Crystal record: Y2Ga2AlInN6 (P1)

Y2Ga2AlInN6 was derived from YGaAlN3 (Cm; itself made from YGa2N3 by substitution) by replacing 50% of the Al by In in an ordered pattern.

Method
The geometry is from LDA (VASP, 520 eV cutoff). Single-point runs followed with the hybrid HSE06@PBE (GPAW). Values from the machine-learned potential MACE-MPA-0+D3(BJ) follow a separate relaxation.

Computing times, on virtual CPUs of a shared server
Method | k-points | One run
LDA (VASP) | 5×5×5 | not given
LAK (VASP) | 5×5×5 | not given
HSE06@PBE (GPAW) | 3×3×3 | 3.4 min on 4 CPUs
MACE-MPA-0+D3(BJ) | n/a | under 1 s on 1 CPU
One run is the wall time to compute the 12-atom cell from scratch, at fixed geometry with those k-points, plus any analysis of its bands, orbitals and charges, which differs between methods.

Structure
Triclinic, P1 (No. 1), with a = 5.237 Å, b = 5.915 Å, c = 5.934 Å, α = 60.3°, β = 90.0°, γ = 89.9°
N (0.894, 0.670, 0.372), (0.845, 0.049, 0.622), (0.354, 0.299, 0.652), (0.355, 0.978, 0.381), (0.915, 0.305, 0.001), (0.415, 0.700, 0.971)
In (0.484, 0.658, 0.348)
Al (0.489, 0.007, 0.654)
Ga (0.989, 0.331, 0.660), (0.989, 0.000, 0.347)
Y (0.473, 0.311, 0.004), (0.972, 0.691, 0.988)

Properties
Property | Method and value
Band gap (eV) | LDA gives 2.32, HSE06@PBE gives 3.53
Formation energy (eV/atom) | LDA gives −1.166, MACE-MPA-0+D3(BJ) gives −0.999
Volume per atom (Å³) | LDA gives 13.30, MACE-MPA-0+D3(BJ) gives 13.68
Bulk modulus (GPa) | MACE-MPA-0+D3(BJ) gives 146

In LDA the gap is indirect; the valence edge is mainly N p.

Stability
At 0 K, MACE-MPA-0+D3(BJ) finds no imaginary vibration in a supercell of 24 atoms. Its LDA energy of mixing from YGaAlN3 and YGaInN3 in the Cm structure is −8 meV/atom.